Trigonal RbLiTa2O6 from first principles

RbLiTa2O6 was derived from KLiTa2O6 (R32; itself made from LiNbO3 by substitution) by replacing K by Rb.

Method
The geometry is from PBEsol (VASP, 520 eV cutoff) under symmetry constraints. Single-point runs followed with the hybrid HSE06@PBE (GPAW) and SCAN (VASP). Values from the machine-learned potential SevenNet-l3i5 follow a separate relaxation.

Computing times, on virtual CPUs of a shared server
Method | k-points | One run
PBEsol (VASP) | 6×6×6 | not given
SCAN (VASP) | 6×6×6 | not given
HSE06@PBE (GPAW) | 3×3×3 | 2 min on 2 CPUs
SevenNet-l3i5 | n/a | 1.4 s on 1 CPU
One run is the wall time to compute the 10-atom cell from scratch, at fixed geometry with those k-points, plus any analysis of its bands, orbitals and charges, which differs between methods.

A machine-learned potential finds that this structure, once disturbed, distorts and gains at least 37 meV per atom.

Structure
Trigonal, R32 (No. 155, hexagonal axes), with a = 5.577 Å, c = 13.824 Å
Li 3a (0, 0, 0)
O 9e (0, 0.4829, 1/2), 9d (0, 0.5582, 0)
Rb 3b (0, 0, 1/2)
Ta 6c (0, 0, 0.2505)

Li has 3 O at 2.46 Å; Ta has 6 O at 1.99 to 2.00 Å.

Properties
Band gap (eV): PBEsol gives 2.30, HSE06@PBE gives 4.15, SCAN gives 2.74
Formation energy (eV/atom): PBEsol gives −2.655, SevenNet-l3i5 gives −2.557
Volume per atom (Å³): PBEsol gives 12.41, SevenNet-l3i5 gives 12.82
Harmonic-mean electron mass (m_e): PBEsol gives 0.458
Harmonic-mean hole mass (m_e): PBEsol gives 1.88

In PBEsol the gap is direct; the valence edge is mainly O p; the conduction edge is mainly Ta d.

Stability
At 0 K, SevenNet-l3i5 finds it unstable, with imaginary vibration at the zone centre (down to 184i cm⁻¹).